Relaxed structures: Ni3Si4

Films of Ni3Si4 were cut with (11-20) or (10-11) faces. Each has the bulk's composition, and bare surfaces. The in-plane lattice was held at the bulk's, and all atoms relaxed.

The (10-11) surface of Ni3Si4 (R-3m), 9.3 Å film, relaxed in r2SCAN:
21
Lattice="8.1645 -0.0033 0 -0.7992 3.5264 0 0 0 21.563" pbc="T T F"
Si 3.005 0.681 6.929
Si 6.055 3.226 7.155
Ni 5.168 1.171 7.418
Ni 1.548 2.205 7.893
Ni 7.396 1.676 8.025
Si 3.724 2.698 8.256
Si 0.83 0.188 8.814
Si 5.851 1.326 9.715
Si 2.066 2.322 10.102
Ni 4.249 2.817 10.528
Ni 6.568 3.342 10.781
Ni 1.521 0.345 11.035
Si 3.704 0.84 11.461
Si -0.081 1.835 11.848
Si 4.939 2.973 12.749
Si 2.045 0.464 13.307
Ni 6.538 1.482 13.538
Ni 4.222 0.957 13.67
Ni 0.601 1.99 14.145
Si 7.08 3.458 14.408
Si 2.765 2.48 14.634

The (10-11) surface of Ni3Si4 (R-3m), 9.3 Å film, relaxed in PBEsol:
21
Lattice="8.1597 0 0 -0.7974 3.518 0 0 0 21.563" pbc="T T F"
Si 2.975 0.674 6.935
Si 6.034 3.217 7.143
Ni 5.146 1.166 7.41
Ni 1.528 2.196 7.899
Ni 7.382 1.673 8.009
Si 3.711 2.691 8.264
Si 0.796 0.18 8.83
Si 5.866 1.329 9.707
Si 2.06 2.316 10.103
Ni 4.252 2.813 10.522
Ni 6.565 3.337 10.781
Ni 1.515 0.343 11.041
Si 3.708 0.84 11.46
Si -0.098 1.827 11.856
Si 4.971 2.976 12.733
Si 2.056 0.466 13.299
Ni 6.545 1.483 13.554
Ni 4.239 0.961 13.664
Ni 0.622 1.99 14.153
Si 7.096 3.458 14.42
Si 2.793 2.482 14.628
